BaPdRuSi2 (I-4m2)

BaPdRuSi2 was derived from CaPdRuGe2 (I-4m2) by replacing Ca by Ba, then replacing Ge by Si.

The geometry is from r2SCAN (VASP, 520 eV cutoff) under symmetry constraints. Values from PBEsol (VASP), the machine-learned potential PET-OMAD-S and rMS-RPBEl (VASP) follow a separate relaxation.

Computing times, on virtual CPUs of a shared Intel Xeon server
Method | k-points | One run
r2SCAN (VASP) | 9×9×9 | 2.3 min on 2 CPUs
PBEsol (VASP) | 9×9×9 | 1.7 min on 1 CPU
rSCAN (VASP) | 9×9×9 | 2.6 min on 2 CPUs
rMS-RPBEl (VASP) | 9×9×9 | 2.5 min on 2 CPUs
PET-OMAD-S | n/a | under 1 s on 1 CPU
One run is the wall time to compute the 5-atom cell from scratch, at fixed geometry with those k-points, plus any analysis of its bands, orbitals and charges, which differs between methods.

Optical values are for the mean permittivity over polarisations, from direct transitions, broadened by 0.1 eV or more, and lack excitons, local fields and phonons. They have a k-mesh of their own (16×16×16), which can leave them a few per cent off. Free electrons have Gaussian fillings of 0.2 eV here, and an assumed damping of 0.1 eV. In tests on known metals, the reflectance of orange or red light was typically 5 points off, but up to 30 in coloured ones such as copper and gold. In tests on known crystals, the index and extinction at 193 nm were typically 0.1 off, and at times 0.6. rMS-RPBEl is a regularised meta-GGA “made simple”, meant for molecules on metals. The density of states is a broadened average over interpolated bands, and can be 20% or more from the value at the Fermi level itself. The k-mesh alone can make changes of about 3% in the density of states, so its trend here is hardly resolved.

The crystal is tetragonal, I-4m2 (No. 119), with a = 4.128 Å, c = 12.303 Å. Its sites are Ba 2a (0, 0, 0); Si 4e (0, 0, 0.3466); Ru 2d (1/2, 0, 1/4); Pd 2c (0, 1/2, 1/4).

Formation energy (eV/atom): r2SCAN gives −0.711, PBEsol gives −0.683, PET-OMAD-S gives −0.666, rMS-RPBEl gives −0.615
Volume per atom (Å³): r2SCAN gives 20.96, PBEsol gives 19.96, PET-OMAD-S gives 19.98, rMS-RPBEl gives 20.99
Reflectance at 589 nm (%): r2SCAN gives 43.9, PBEsol gives 47.1, rMS-RPBEl gives 44.3
Refractive index at 589 nm: r2SCAN gives 2.77, PBEsol gives 3.08, rMS-RPBEl gives 2.89
Extinction coefficient at 193 nm: r2SCAN gives 1.39, PBEsol gives 1.48, rMS-RPBEl gives 1.46
Bulk modulus (GPa): PET-OMAD-S gives 68
Density of states within 0.4 eV of E_F (states/eV per atom): r2SCAN gives 0.33, PBEsol gives 0.38, rMS-RPBEl gives 0.33

It has no band gap in r2SCAN.

At 0 K, PET-OMAD-S finds no imaginary vibration in a supercell of 40 atoms.